Relaxed structures: LaLuAl2O6

In LaLuAl2O6, every Lu atom was replaced by Sc, Ti or Bi. Each began in the structure of LaLuAl2O6, and the atoms and the lattice relaxed within its symmetry.

LaLuAl2O6 (P-3m1), unstable to distortion according to a learned potential, relaxed in PBEsol (VASP):
{"group": "P-3m1", "cell": {"a": 3.534, "c": 11.377}, "sites": [["Al", "2d", "1/3", "2/3", 0.2603], ["La", "1a", 0, 0, 0], ["Lu", "1b", 0, 0, 0.5], ["O", "2c", 0, 0, 0.2609], ["O", "2d", "1/3", "2/3", 0.102], ["O", "2d", "1/3", "2/3", 0.417]]}

LaTiAl2O6 (P-3m1), spin-polarized, unstable to distortion according to a learned potential, relaxed in PBEsol (VASP):
{"group": "P-3m1", "cell": {"a": 3.411, "c": 11.418}, "sites": [["Al", "2d", "1/3", "2/3", 0.2703], ["La", "1a", 0, 0, 0], ["O", "2c", 0, 0, 0.272], ["O", "2d", "1/3", "2/3", 0.11], ["O", "2d", "1/3", "2/3", 0.4273], ["Ti", "1b", 0, 0, 0.5]]}

LaBiAl2O6 (P-3m1), unstable to distortion according to a learned potential, relaxed in PBEsol (VASP):
{"group": "P-3m1", "cell": {"a": 3.615, "c": 11.574}, "sites": [["Al", "2d", "1/3", "2/3", 0.2496], ["Bi", "1b", 0, 0, 0.5], ["La", "1a", 0, 0, 0], ["O", "2c", 0, 0, 0.2488], ["O", "2d", "1/3", "2/3", 0.0955], ["O", "2d", "1/3", "2/3", 0.4044]]}

LaTiAl2O6 (P-3m1), held on the lattice of LaLuAl2O6, spin-polarized, relaxed in PBEsol (VASP):
{"group": "P-3m1", "cell": {"a": 3.533, "c": 11.377}, "sites": [["Al", "2d", "1/3", "2/3", 0.27], ["La", "1a", 0, 0, 0], ["O", "2c", 0, 0, 0.272], ["O", "2d", "1/3", "2/3", 0.1073], ["O", "2d", "1/3", "2/3", 0.4282], ["Ti", "1b", 0, 0, 0.5]]}
